Ba2Zn2PSbF2 (P4mm)

This crystal was built from Ba2Zn2AsSbF2 (P4mm) by replacing As by P.

Method
Our DFT code relaxed the cell in r2SCAN, with our DFT code's soft PAW datasets, plane waves to 500 eV, Gaussian smearing of 0.02 eV. A copy was also relaxed with the hybrid HSE06 (our DFT code), PBEsol (our DFT code) and the machine-learned potential PET-MAD-S 1.6.

Computing times, on virtual CPUs of a shared AMD EPYC server
Method | k-points | One run
r2SCAN (our DFT code) | 6×6×3 | 38 s on 1 CPU
PBEsol (our DFT code) | 6×6×3 | 24 s on 1 CPU
TM (VASP) | 6×6×3 | not given
HSE06 (our DFT code) | 4×4×2 | 90 s on 1 CPU
r2SCANh (our DFT code) | 4×4×2 | 89 s on 1 CPU
HSE06 (VASP) | 4×4×2 | not given
PET-MAD-S 1.6 | n/a | under 1 s on 1 CPU
One run is the wall time to compute the 8-atom cell from scratch, at fixed geometry with those k-points, plus any analysis of its bands, orbitals and charges, which differs between methods. Semilocal runs correct the energies, forces and stresses of HSE06 (our DFT code), r2SCANh (our DFT code) and HSE06 (VASP) for a coarse k-mesh, and a single run's time leaves them out.

Spin-orbit coupling is left out of the properties listed below, though the crystal holds Sb. The formation energy's elemental references include orthorhombic P. The HSE06 k-mesh is coarse, which can put its gap about 0.1 eV off.

Structure
data_Ba2Zn2PSbF2
_symmetry_space_group_name_H-M 'P4mm'
_symmetry_Int_Tables_number 99
_cell_length_a 4.284
_cell_length_b 4.284
_cell_length_c 9.712
_cell_angle_alpha 90
_cell_angle_beta 90
_cell_angle_gamma 90
loop_
_atom_site_label
_atom_site_fract_x
_atom_site_fract_y
_atom_site_fract_z
F1 0 0.5 0.159
Zn1 0 0.5 0.6833
P1 0.5 0.5 0.8251
Sb1 0 0 0.5127
Ba1 0 0 0.9988
Ba2 0.5 0.5 0.3157

Ba has 4 F at 2.63 to 2.65 Å.

Properties
Property | r2SCAN | HSE06 | PBEsol | PET-MAD-S 1.6
Band gap (eV) | 0.13 | 0.59 | 0.00 | n/a
Formation energy (eV/atom) | −2.036 | −1.969 | −1.846 | −2.074
Volume per atom (Å³) | 22.29 | 22.48 | 21.45 | 22.18
Bulk modulus (GPa) | n/a | n/a | 53 | 51
Harmonic-mean electron mass (m_e) | n/a | 0.199 | n/a | n/a
Harmonic-mean hole mass (m_e) | n/a | 0.35 | n/a | n/a

The r2SCAN gap is so narrow that the bands may be crossed or inverted.

Stability
At 0 K, r2SCAN finds it unstable, with imaginary vibration at the zone centre (down to 64i cm⁻¹), though PBEsol finds no imaginary vibration at the zone centre.